Crystal record: Cr2Ir2Co2GaSi (P-4m2)

Cr2Ir2Co2GaSi was derived from Mn2Ir2Co2GaSi (P-4m2) by replacing Mn by Cr.

PBEsol: plane-wave DFT (VASP), gave the structure
r2SCAN: meta-GGA DFT (our DFT code), relaxed for itself
LDA: plane-wave DFT (our DFT code), relaxed for itself

Computing times, on virtual CPUs of a shared AMD EPYC server
Method | k-points | One run
PBEsol (VASP) | 10×10×7 | not given
LDA (our DFT code) | 10×10×7 | 55 s on 1 CPU
r2SCAN (our DFT code) | 10×10×7 | 1.7 min on 1 CPU
PBEsol+DMFT (w2dynamics) | 12×12×8 | not given
One run is the wall time to compute the 8-atom cell from scratch, at fixed geometry with those k-points, plus any analysis of its bands, orbitals and charges, which differs between methods. DMFT's k-points and times are for primitive cells, which can have fewer atoms, and one run covers its bands and all the iterations of its loop.

In a related crystal, the magnetocrystalline anisotropy (positive for an easy axis) still moved with levels on about a quarter more k-points along each axis than its usual fine mesh. The anisotropy is the energy with the spins across an axis, as a mean over such directions, less that with them along it. Here that axis is the crystal's main axis of symmetry. It is the spin-orbit part alone, with no dipolar or shape energy, for a perfectly ordered crystal at 0 K, from the magnetic force theorem on a finer k-mesh than the one listed (in the first method, 16×16×11). In tests on 17 metals, PBEsol gave the measured sign for 16, but came within a factor of two for only 10. The spins were started parallel, and another order may lie lower.

Property | Method and value
Formation energy (eV/atom) | PBEsol gives −0.271, r2SCAN gives −0.352, LDA gives −0.214
Spin moment per atom (μB) | PBEsol gives 0.88, r2SCAN gives 0.88, LDA gives 0.87
Volume per atom (Å³) | PBEsol gives 12.38, r2SCAN gives 12.60, LDA gives 12.06
Magnetocrystalline anisotropy (positive for an easy axis), in meV/atom | PBEsol gives −0.029, r2SCAN gives −0.176, LDA gives 0.057

It has no band gap in PBEsol, and the states at the Fermi level are mainly Cr d and Ir d. Dynamical mean-field theory (PBEsol+DMFT in w2dynamics; U = 7.3 eV and J = 0.88 eV on Co d; U = 4.5 eV and J = 0.7 eV on Cr d) describes the paramagnet at 600 K. Such results depend on U and J. The paramagnet is a bad metal, in which d electrons of Cr scatter too strongly to form quasiparticles, so it has no mass enhancement. It has unscreened d moments of up to 3.1 μB.

At 0 K, PBEsol in our DFT code finds no imaginary vibration at the zone centre.

Tetragonal, P-4m2 (No. 115), with a = 4.097 Å, c = 5.901 Å
Si 1d (0, 0, 1/2)
Cr 1a (0, 0, 0), 1c (1/2, 1/2, 1/2)
Co 2g (0, 1/2, 0.259)
Ga 1b (1/2, 1/2, 0)
Ir 2g (1/2, 0, 0.263)